Crystal record: Sr3YPd4 (Cm)

This crystal was modelled from YPd (Cmcm) by replacing 75% of the Y by Sr in an ordered pattern.

Structure relaxed by r2SCAN in the program VASP. Relaxed separately: PBEsol (VASP) and the machine-learned potential PET-MAD-S 1.6.

Computing times, on virtual CPUs of a shared AMD EPYC server
Method | k-points | One run
r2SCAN (VASP) | 8×7×7 | 4.4 min on 8 CPUs
PBEsol (VASP) | 8×7×7 | 3.7 min on 4 CPUs
MS0 (VASP) | 8×7×7 | 7.3 min on 8 CPUs
PET-MAD-S 1.6 | n/a | under 1 s on 1 CPU
One run is the wall time to compute the 8-atom cell from scratch, at fixed geometry with those k-points, plus any analysis of its bands, orbitals and charges, which differs between methods.

The density of states is a broadened average over interpolated bands, and can be 20% or more from the value at the Fermi level itself.

data_Sr3YPd4
_symmetry_space_group_name_H-M 'Cm'
_symmetry_Int_Tables_number 8
_cell_length_a 8.201
_cell_length_b 8.998
_cell_length_c 5.967
_cell_angle_alpha 90
_cell_angle_beta 110.08
_cell_angle_gamma 90
loop_
_atom_site_label
_atom_site_fract_x
_atom_site_fract_y
_atom_site_fract_z
Sr1 0.4455 0.2439 0.282
Sr2 0.3014 0 0.7166
Y1 0.8069 0 0.7356
Pd1 0.0909 0.2603 0.8456
Pd2 0.1365 0 0.1144
Pd3 0.6823 0 0.1783

Method | Formation energy (eV/atom) | Volume per atom (Å³) | Bulk modulus (GPa) | Density of states within 0.4 eV of E_F (states/eV per atom)
r2SCAN | −0.663 | 25.85 | n/a | 0.37
PBEsol | −0.592 | 24.85 | n/a | 0.41
PET-MAD-S 1.6 | −0.671 | 25.71 | 50 | n/a

It has no band gap in r2SCAN.

At 0 K, PET-MAD-S 1.6 finds no imaginary vibration in a supercell of 64 atoms. Its r2SCAN energy of mixing from YPd and SrPd in the Cmcm structure is +32 meV/atom.